Relaxed structures: SnGe

In SnGe, every Sn atom was replaced by Si or Pb. Each began in the structure of SnGe, and the atoms and the lattice relaxed within its symmetry.

SnGe (P63mc), relaxed in r2SCAN (our DFT code):
{"group": "P6_3mc", "cell": {"a": 4.325, "c": 14.195}, "sites": [["Ge", "2a", 0, 0, 0.0932], ["Ge", "2b", "1/3", "2/3", 0.3441], ["Sn", "2a", 0, 0, 0.4067], ["Sn", "2b", "1/3", "2/3", 0.156]]}

SnGe (P63mc), relaxed in r2SCAN+SOC (our DFT code):
{"group": "P6_3mc", "cell": {"a": 4.325, "c": 14.188}, "sites": [["Ge", "2a", 0, 0, 0.0932], ["Ge", "2b", "1/3", "2/3", 0.3441], ["Sn", "2a", 0, 0, 0.4067], ["Sn", "2b", "1/3", "2/3", 0.156]]}

SnGe (P63mc), relaxed in LDA (CP2K):
{"group": "P6_3mc", "cell": {"a": 4.248, "c": 13.933}, "sites": [["Ge", "2a", 0, 0, 0.0932], ["Ge", "2b", "1/3", "2/3", 0.3442], ["Sn", "2a", 0, 0, 0.4067], ["Sn", "2b", "1/3", "2/3", 0.1559]]}

SiGe (P63mc), relaxed in r2SCAN+SOC (our DFT code):
{"group": "P6_3mc", "cell": {"a": 3.913, "c": 12.847}, "sites": [["Ge", "2a", 0, 0, 0.0932], ["Ge", "2b", "1/3", "2/3", 0.3441], ["Si", "2a", 0, 0, 0.4068], ["Si", "2b", "1/3", "2/3", 0.1559]]}

SiGe (P63mc), relaxed in TM (VASP):
{"group": "P6_3mc", "cell": {"a": 3.889, "c": 12.769}, "sites": [["Ge", "2a", 0, 0, 0.0934], ["Ge", "2b", "1/3", "2/3", 0.3439], ["Si", "2a", 0, 0, 0.4068], ["Si", "2b", "1/3", "2/3", 0.1559]]}

SiGe (P63mc), relaxed in LDA (CP2K):
{"group": "P6_3mc", "cell": {"a": 3.868, "c": 12.699}, "sites": [["Ge", "2a", 0, 0, 0.0932], ["Ge", "2b", "1/3", "2/3", 0.3442], ["Si", "2a", 0, 0, 0.4067], ["Si", "2b", "1/3", "2/3", 0.1559]]}

PbGe (P63mc), relaxed in r2SCAN (our DFT code):
{"group": "P6_3mc", "cell": {"a": 4.48, "c": 14.678}, "sites": [["Ge", "2a", 0, 0, 0.0931], ["Ge", "2b", "1/3", "2/3", 0.3444], ["Pb", "2a", 0, 0, 0.4069], ["Pb", "2b", "1/3", "2/3", 0.1556]]}

PbGe (P63mc), relaxed in r2SCAN+SOC (our DFT code):
{"group": "P6_3mc", "cell": {"a": 4.473, "c": 14.645}, "sites": [["Ge", "2a", 0, 0, 0.0931], ["Ge", "2b", "1/3", "2/3", 0.3446], ["Pb", "2a", 0, 0, 0.4068], ["Pb", "2b", "1/3", "2/3", 0.1555]]}

PbGe (P63mc), relaxed in LDA (CP2K):
{"group": "P6_3mc", "cell": {"a": 4.352, "c": 14.259}, "sites": [["Ge", "2a", 0, 0, 0.0931], ["Ge", "2b", "1/3", "2/3", 0.3444], ["Pb", "2a", 0, 0, 0.4069], ["Pb", "2b", "1/3", "2/3", 0.1557]]}

PbGe (P63mc), held on the lattice of SnGe, relaxed in r2SCAN (our DFT code):
{"group": "P6_3mc", "cell": {"a": 4.325, "c": 14.195}, "sites": [["Ge", "2a", 0, 0, 0.0931], ["Ge", "2b", "1/3", "2/3", 0.3441], ["Pb", "2a", 0, 0, 0.4068], ["Pb", "2b", "1/3", "2/3", 0.1559]]}

PbGe (P63mc), held on the lattice of SnGe, relaxed in r2SCAN+SOC (our DFT code):
{"group": "P6_3mc", "cell": {"a": 4.325, "c": 14.188}, "sites": [["Ge", "2a", 0, 0, 0.0932], ["Ge", "2b", "1/3", "2/3", 0.3443], ["Pb", "2a", 0, 0, 0.4067], ["Pb", "2b", "1/3", "2/3", 0.1558]]}

PbGe (P63mc), held on the lattice of SnGe, relaxed in TM (VASP):
{"group": "P6_3mc", "cell": {"a": 4.306, "c": 14.061}, "sites": [["Ge", "2a", 0, 0, 0.0925], ["Ge", "2b", "1/3", "2/3", 0.345], ["Pb", "2a", 0, 0, 0.4064], ["Pb", "2b", "1/3", "2/3", 0.1561]]}

PbGe (P63mc), held on the lattice of SnGe, relaxed in LDA (CP2K):
{"group": "P6_3mc", "cell": {"a": 4.248, "c": 13.933}, "sites": [["Ge", "2a", 0, 0, 0.0931], ["Ge", "2b", "1/3", "2/3", 0.3442], ["Pb", "2a", 0, 0, 0.4068], ["Pb", "2b", "1/3", "2/3", 0.1559]]}
